Relaxed structures: TiMo2NiSi4

A uniaxial stress strained TiMo2NiSi4 along [100]. Positive strain is tensile. Indices refer to the conventional cell of the ordered crystal (Pm). The atoms and the rest of the lattice relaxed, so that the only stress is the imposed one.

TiMo2NiSi4 (Pm), -1% uniaxial strain along [100], relaxed in PBE (GPAW):
{"group": "Pm", "cell": {"a": 4.722, "b": 4.326, "c": 5.445, "beta": 98.36}, "sites": [["Mo", "1a", 0.5887, 0, 0.6724], ["Mo", "1b", 0.2499, 0.5, 0.3071], ["Ni", "1a", 0.9558, 0, 0.0657], ["Si", "1a", 0.0628, 0, 0.5046], ["Si", "1a", 0.4506, 0, 0.1306], ["Si", "1b", 0.7334, 0.5, 0.0184], ["Si", "1b", 0.7533, 0.5, 0.4908], ["Ti", "1b", 0.2056, 0.5, 0.8106]]}

TiMo2NiSi4 (Pm), -2% uniaxial strain along [100], relaxed in PBE (GPAW):
{"group": "Pm", "cell": {"a": 4.672, "b": 4.345, "c": 5.455, "beta": 97.75}, "sites": [["Mo", "1a", 0.5857, 0, 0.6728], ["Mo", "1b", 0.2505, 0.5, 0.3051], ["Ni", "1a", 0.9568, 0, 0.0632], ["Si", "1a", 0.0605, 0, 0.5014], ["Si", "1a", 0.4529, 0, 0.1325], ["Si", "1b", 0.734, 0.5, 0.0226], ["Si", "1b", 0.7521, 0.5, 0.4948], ["Ti", "1b", 0.2076, 0.5, 0.8077]]}

TiMo2NiSi4 (Pm), -3% uniaxial strain along [100], relaxed in PBE (GPAW):
{"group": "Pm", "cell": {"a": 4.624, "b": 4.39, "c": 5.426, "beta": 96.41}, "sites": [["Mo", "1a", 0.5748, 0, 0.6715], ["Mo", "1b", 0.2509, 0.5, 0.3031], ["Ni", "1a", 0.9613, 0, 0.0552], ["Si", "1a", 0.0524, 0, 0.4957], ["Si", "1a", 0.4578, 0, 0.1382], ["Si", "1b", 0.7382, 0.5, 0.0289], ["Si", "1b", 0.7485, 0.5, 0.5039], ["Ti", "1b", 0.2162, 0.5, 0.8035]]}

TiMo2NiSi4 (Pm), -3% uniaxial strain along [100], other dimensions held, relaxed in PBE (GPAW):
{"group": "Pm", "cell": {"a": 4.627, "b": 4.316, "c": 5.424, "beta": 98.54}, "sites": [["Mo", "1a", 0.5871, 0, 0.6729], ["Mo", "1b", 0.2482, 0.5, 0.3052], ["Ni", "1a", 0.9583, 0, 0.0632], ["Si", "1a", 0.0595, 0, 0.5014], ["Si", "1a", 0.4571, 0, 0.1365], ["Si", "1b", 0.7326, 0.5, 0.0202], ["Si", "1b", 0.7522, 0.5, 0.4928], ["Ti", "1b", 0.205, 0.5, 0.8078]]}
